Relaxed structures: Ta3SiC

In Ta3SiC, every Si atom was replaced by Sn or Pb. Each began in the structure of Ta3SiC, and the atoms and the lattice relaxed within its symmetry.

Ta3SiC (Cmcm), relaxed in SOGGA11 (VASP):
{"group": "Cmcm", "cell": {"a": 3.343, "b": 10.599, "c": 8.267}, "sites": [["C", "4a", 0, 0, 0], ["Si", "4c", 0, 0.2576, 0.25], ["Ta", "4c", 0, 0.0565, 0.75], ["Ta", "8f", 0, 0.364, 0.5551]]}

Ta3SiC (Cmcm), relaxed in r2SCAN+rVV10+SOC (our DFT code):
{"group": "Cmcm", "cell": {"a": 3.307, "b": 10.386, "c": 8.185}, "sites": [["C", "4a", 0, 0, 0], ["Si", "4c", 0, 0.2552, 0.25], ["Ta", "4c", 0, 0.0569, 0.75], ["Ta", "8f", 0, 0.3632, 0.5545]]}

Ta3SiC (Cmcm), relaxed in HISS (our DFT code):
{"group": "Cmcm", "cell": {"a": 3.307, "b": 10.382, "c": 8.141}, "sites": [["C", "4a", 0, 0, 0], ["Si", "4c", 0, 0.2561, 0.25], ["Ta", "4c", 0, 0.0567, 0.75], ["Ta", "8f", 0, 0.3631, 0.5546]]}

Ta3SiC (Cmcm), relaxed in HSE06 (our DFT code):
{"group": "Cmcm", "cell": {"a": 3.312, "b": 10.409, "c": 8.181}, "sites": [["C", "4a", 0, 0, 0], ["Si", "4c", 0, 0.2558, 0.25], ["Ta", "4c", 0, 0.0565, 0.75], ["Ta", "8f", 0, 0.3634, 0.5545]]}

Ta3SiC (Cmcm), relaxed in vdW-DF (SIESTA):
{"group": "Cmcm", "cell": {"a": 3.354, "b": 10.578, "c": 8.299}, "sites": [["C", "4a", 0, 0, 0], ["Si", "4c", 0, 0.2566, 0.25], ["Ta", "4c", 0, 0.0566, 0.75], ["Ta", "8f", 0, 0.3636, 0.5554]]}

Ta3SnC (Cmcm), relaxed in PBEsol (our DFT code):
{"group": "Cmcm", "cell": {"a": 3.211, "b": 11.578, "c": 8.515}, "sites": [["C", "4a", 0, 0, 0], ["Sn", "4c", 0, 0.2614, 0.25], ["Ta", "4c", 0, 0.0327, 0.75], ["Ta", "8f", 0, 0.3784, 0.5453]]}

Ta3PbC (Cmcm), unstable to distortion according to a learned potential, relaxed in PBEsol (our DFT code):
{"group": "Cmcm", "cell": {"a": 3.199, "b": 12.616, "c": 8.251}, "sites": [["C", "4a", 0, 0, 0], ["Pb", "4c", 0, 0.2633, 0.25], ["Ta", "4c", 0, 0.0416, 0.75], ["Ta", "8f", 0, 0.3909, 0.5574]]}

Ta3PbC (Cmcm), unstable to distortion according to a learned potential, relaxed in SOGGA11 (VASP):
{"group": "Cmcm", "cell": {"a": 3.31, "b": 12.916, "c": 8.264}, "sites": [["C", "4a", 0, 0, 0], ["Pb", "4c", 0, 0.2635, 0.25], ["Ta", "4c", 0, 0.044, 0.75], ["Ta", "8f", 0, 0.3958, 0.5649]]}

Ta3PbC (Cmcm), unstable to distortion according to a learned potential, relaxed in r2SCAN+rVV10+SOC (our DFT code):
{"group": "Cmcm", "cell": {"a": 3.246, "b": 12.529, "c": 8.229}, "sites": [["C", "4a", 0, 0, 0], ["Pb", "4c", 0, 0.2633, 0.25], ["Ta", "4c", 0, 0.0425, 0.75], ["Ta", "8f", 0, 0.3914, 0.5598]]}

Ta3PbC (Cmcm), unstable to distortion according to a learned potential, relaxed in HISS (our DFT code):
{"group": "Cmcm", "cell": {"a": 3.269, "b": 12.379, "c": 8.248}, "sites": [["C", "4a", 0, 0, 0], ["Pb", "4c", 0, 0.2633, 0.25], ["Ta", "4c", 0, 0.0393, 0.75], ["Ta", "8f", 0, 0.3915, 0.5584]]}

Ta3PbC (Cmcm), unstable to distortion according to a learned potential, relaxed in HSE06 (our DFT code):
{"group": "Cmcm", "cell": {"a": 3.269, "b": 12.487, "c": 8.268}, "sites": [["C", "4a", 0, 0, 0], ["Pb", "4c", 0, 0.2633, 0.25], ["Ta", "4c", 0, 0.0399, 0.75], ["Ta", "8f", 0, 0.3921, 0.5587]]}

Ta3PbC (Cmcm), unstable to distortion according to a learned potential, relaxed in vdW-DF (SIESTA):
{"group": "Cmcm", "cell": {"a": 3.311, "b": 13.155, "c": 8.299}, "sites": [["C", "4a", 0, 0, 0], ["Pb", "4c", 0, 0.2632, 0.25], ["Ta", "4c", 0, 0.0429, 0.75], ["Ta", "8f", 0, 0.3972, 0.5652]]}
